Relaxed structures: Au5Sn

In Au5Sn, one Sn atom in 4 was replaced by Al, Zn or In. All runs used one cell of 24 atoms, in which the atoms and the lattice relaxed.

Au5Sn (R32), relaxed in LDA (VASP):
{"group": "R32", "cell": {"a": 5.025, "c": 14.394}, "sites": [["Au", "6c", 0, 0, 0.3295], ["Au", "9e", 0, 0.6723, 0.5], ["Sn", "3a", 0, 0, 0]]}

Al substituting for Sn in Au5Sn (R32), 1 in 4, relaxed in LDA (VASP):
{"group": "R32", "cell": {"a": 9.976, "c": 14.376}, "sites": [["Al", "3a", 0, 0, 0], ["Au", "6c", 0, 0, 0.329], ["Au", "9e", 0, 0.1653, 0.5], ["Au", "9e", 0, 0.6666, 0.5], ["Au", "18f", 0.0042, 0.1667, 0.8372], ["Au", "18f", 0.0072, 0.504, 0.6693], ["Sn", "9d", 0, 0.4985, 0]]}

Zn substituting for Sn in Au5Sn (R32), 1 in 4, relaxed in LDA (VASP):
{"group": "R32", "cell": {"a": 9.975, "c": 14.363}, "sites": [["Au", "6c", 0, 0, 0.3296], ["Au", "9e", 0, 0.1651, 0.5], ["Au", "9e", 0, 0.6651, 0.5], ["Au", "18f", 0.0031, 0.1668, 0.8364], ["Au", "18f", 0.0074, 0.504, 0.6695], ["Sn", "9d", 0, 0.4986, 0], ["Zn", "3a", 0, 0, 0]]}

In substituting for Sn in Au5Sn (R32), 1 in 4, relaxed in LDA (VASP):
{"group": "R32", "cell": {"a": 10.016, "c": 14.434}, "sites": [["Au", "6c", 0, 0, 0.3297], ["Au", "9e", 0, 0.164, 0.5], ["Au", "9e", 0, 0.6633, 0.5], ["Au", "18f", 0.0014, 0.1683, 0.8337], ["Au", "18f", 0.0018, 0.5007, 0.6702], ["In", "3a", 0, 0, 0], ["Sn", "9d", 0, 0.5, 0]]}
